Cs4SnPb3Br12 (Im-3m)

This crystal was derived from CsPbBr3 (Pm-3m) by replacing 25% of the Pb by Sn in an ordered pattern.

The geometry is from r2SCAN (VASP, 450 eV cutoff) under symmetry constraints. Single-point runs followed with the hybrid HSE06@PBE (GPAW). Values from PBEsol (GPAW) follow a separate relaxation.

Computing times, on virtual CPUs of a shared Intel Xeon server
Method | k-points | One run
r2SCAN (VASP) | 3×3×3 | not given
PBEsol (GPAW) | 3×3×3 | 5.4 min on 4 CPUs
HSE06@PBE (GPAW) | 2×2×2 | 2.7 min on 8 CPUs
One run is the wall time to compute the 20-atom cell from scratch, at fixed geometry with those k-points, plus any analysis of its bands, orbitals and charges, which differs between methods.

A machine-learned potential finds that this structure, once disturbed, distorts and gains at least 13 meV per atom. Spin-orbit coupling is left out of the properties listed below, though the crystal holds Pb. The formation energy's elemental references include the Br2 molecule.

data_Cs4SnPb3Br12
_symmetry_space_group_name_H-M 'Im-3m'
_symmetry_Int_Tables_number 229
_cell_length_a 11.82
_cell_length_b 11.82
_cell_length_c 11.82
_cell_angle_alpha 90
_cell_angle_beta 90
_cell_angle_gamma 90
loop_
_atom_site_label
_atom_site_fract_x
_atom_site_fract_y
_atom_site_fract_z
Br1 0 0 0.2473
Br2 0 0.25 0.5
Cs1 0.25 0.25 0.25
Sn1 0 0 0
Pb1 0 0 0.5

Sn has 6 Br at 2.92 Å; Pb has 6 Br at 2.96 to 2.99 Å.

Property | r2SCAN | HSE06@PBE | PBEsol
Band gap (eV) | 1.61 | 1.77 | 1.02
Formation energy (eV/atom) | −1.563 | n/a | −1.400
Volume per atom (Å³) | 41.29 | n/a | 39.89
Harmonic-mean electron mass (m_e) | 0.208 | n/a | n/a
Harmonic-mean hole mass (m_e) | 0.15 | n/a | n/a

In r2SCAN the gap is direct in this ordered cell; the valence edge is mainly Br p and Pb s; the conduction edge is mainly Pb p and Sn p.

At 0 K, the machine-learned potential PET-OMat-S+D3(BJ) finds it unstable, with imaginary vibration at the zone centre (down to 30i cm⁻¹).